Relaxed structures: La3AuZn2

Films of La3AuZn2 with (110) faces were cut to different thicknesses. Each has the bulk's composition, and bare surfaces. The in-plane lattice was held at the bulk's, and all atoms relaxed.

La3AuZn2 (P4/mmm), relaxed in PBEsol:
{"group": "P4/mmm", "cell": {"a": 3.721, "c": 10.967}, "sites": [["Au", "1d", 0.5, 0.5, 0.5], ["La", "1a", 0, 0, 0], ["La", "2g", 0, 0, 0.3323], ["Zn", "2h", 0.5, 0.5, 0.1613]]}

The (110) surface of La3AuZn2 (P4/mmm), 5.3 Å film, relaxed in r2SCAN:
12
Lattice="11.1764 0 0 0 5.3383 0 0 0 15.6349" pbc="T T F"
La 0 2.669 6.242
La 3.716 2.669 6.435
La 7.46 2.669 6.435
Zn 1.663 0 6.848
Au 5.588 0 6.848
Zn 9.513 0 6.848
Zn 1.663 2.669 8.786
Au 5.588 2.669 8.787
Zn 9.513 2.669 8.786
La 3.716 0 9.2
La 7.46 0 9.2
La 0 0 9.393

The (110) surface of La3AuZn2 (P4/mmm), 5.3 Å film, relaxed in PBEsol:
12
Lattice="10.9672 0 0 0 5.2621 0 0 0 15.6349" pbc="T T F"
La 0 2.631 6.269
La 3.642 2.631 6.414
La 7.325 2.631 6.414
Zn 1.666 0 6.868
Au 5.484 0 6.884
Zn 9.302 0 6.868
Zn 1.666 2.631 8.767
Au 5.484 2.631 8.751
Zn 9.302 2.631 8.767
La 3.642 0 9.221
La 7.325 0 9.221
La 0 0 9.366

The (110) surface of La3AuZn2 (P4/mmm), 7.9 Å film, relaxed in r2SCAN:
18
Lattice="11.1764 0 0 0 5.3383 0 0 0 18.2698" pbc="T T F"
La 0 2.669 6.523
La 3.73 2.669 6.527
La 7.447 2.669 6.527
Zn 1.784 0 6.58
Zn 9.393 0 6.58
Au 5.588 0 6.703
La 0 0 9.135
La 3.686 0 9.135
La 7.491 0 9.135
Zn 1.824 2.669 9.135
Au 5.588 2.669 9.135
Zn 9.353 2.669 9.135
Au 5.588 0 11.567
Zn 1.784 0 11.69
Zn 9.393 0 11.69
La 0 2.669 11.747
La 3.73 2.669 11.743
La 7.447 2.669 11.743

The (110) surface of La3AuZn2 (P4/mmm), 7.9 Å film, relaxed in PBEsol:
18
Lattice="10.9672 0 0 0 5.2621 0 0 0 18.2698" pbc="T T F"
La 3.668 2.631 6.543
La 7.299 2.631 6.543
Zn 1.754 0 6.611
Zn 9.213 0 6.611
La 0 2.631 6.559
Au 5.484 0 6.73
La 0 0 9.135
La 3.618 0 9.135
La 7.349 0 9.135
Zn 1.792 2.631 9.135
Au 5.484 2.631 9.135
Zn 9.175 2.631 9.135
Au 5.484 0 11.54
Zn 1.754 0 11.659
Zn 9.213 0 11.659
La 0 2.631 11.71
La 3.668 2.631 11.727
La 7.299 2.631 11.727

The (110) surface of La3AuZn2 (P4/mmm), 10.5 Å film, relaxed in r2SCAN:
24
Lattice="11.1764 0 0 0 5.3383 0 0 0 20.9047" pbc="T T F"
La 0 2.669 6.425
La 3.758 2.669 6.414
La 7.418 2.669 6.414
Zn 1.74 0 6.717
Au 5.588 0 6.729
Zn 9.437 0 6.717
Zn 1.813 2.669 8.886
Au 5.588 2.669 8.87
Zn 9.363 2.669 8.886
La 3.705 0 9.235
La 7.471 0 9.235
La 0 0 9.379
La 0 2.669 11.526
La 3.705 2.669 11.67
La 7.471 2.669 11.67
Zn 1.813 0 12.019
Au 5.588 0 12.035
Zn 9.363 0 12.019
Zn 1.74 2.669 14.188
Au 5.588 2.669 14.176
Zn 9.437 2.669 14.188
La 0 0 14.479
La 3.758 0 14.491
La 7.418 0 14.491

The (110) surface of La3AuZn2 (P4/mmm), 10.5 Å film, relaxed in PBEsol:
24
Lattice="10.9672 0 0 0 5.2621 0 0 0 20.9047" pbc="T T F"
La 0 2.631 6.44
La 3.685 2.631 6.45
La 7.282 2.631 6.45
Zn 1.729 0 6.789
Au 5.484 0 6.802
Zn 9.238 0 6.789
Zn 1.769 2.631 8.882
Au 5.484 2.631 8.874
Zn 9.198 2.631 8.882
La 3.638 0 9.303
La 7.329 0 9.303
La 0 0 9.397
La 0 2.631 11.508
La 3.638 2.631 11.601
La 7.329 2.631 11.601
Zn 1.769 0 12.022
Au 5.484 0 12.03
Zn 9.198 0 12.022
Zn 1.729 2.631 14.116
Au 5.484 2.631 14.103
Zn 9.238 2.631 14.116
La 0 0 14.465
La 3.685 0 14.455
La 7.282 0 14.455
